Relaxed structures: Ti3SnSe8

Sheets with different numbers of (0001) layers were taken from layered Ti3SnSe8, stacked as in the bulk. Each sheet stands free in vacuum, and its atoms and in-plane lattice relaxed.

A sheet of Ti3SnSe8 (P-3m1), 1 layer, relaxed in PBE+D3(BJ) (GPAW):
12
Lattice="7.2071 0 0 -3.6035 6.2415 0 0 0 16.0981" pbc="T T F"
Se 1.71 1.094 6.475
Se 5.498 1.094 6.475
Se 0 4.055 6.475
Se 3.604 4.161 6.533
Ti 0 0 8.049
Sn 3.604 0 8.049
Ti -1.802 3.121 8.049
Ti 1.802 3.121 8.049
Se 0 2.081 9.565
Se 3.604 2.187 9.623
Se -1.894 5.148 9.623
Se 1.894 5.148 9.623

A sheet of Ti3SnSe8 (P-3m1), 2 layers, relaxed in PBE+D3(BJ) (GPAW):
24
Lattice="7.2077 0 0 -3.6038 6.242 0 0 0 21.9446" pbc="T T F"
Se 1.664 1.12 6.415
Se 5.544 1.12 6.415
Se 0 4.002 6.415
Se 3.604 4.161 6.511
Sn 3.604 0 7.857
Ti 1.816 3.129 8.047
Ti 5.392 3.129 8.047
Ti 3.604 6.226 8.047
Se 0 2.081 9.547
Se 3.604 2.141 9.549
Se -1.854 5.172 9.549
Se 1.854 5.172 9.549
Se 1.75 1.07 12.396
Se 5.458 1.07 12.396
Se 0 4.101 12.396
Se 3.604 4.161 12.398
Ti 0 0.016 13.897
Ti -1.788 3.113 13.897
Ti 1.788 3.113 13.897
Sn 3.604 0 14.088
Se 0 2.081 15.433
Se 3.604 2.24 15.53
Se -1.94 5.122 15.53
Se 1.94 5.122 15.53
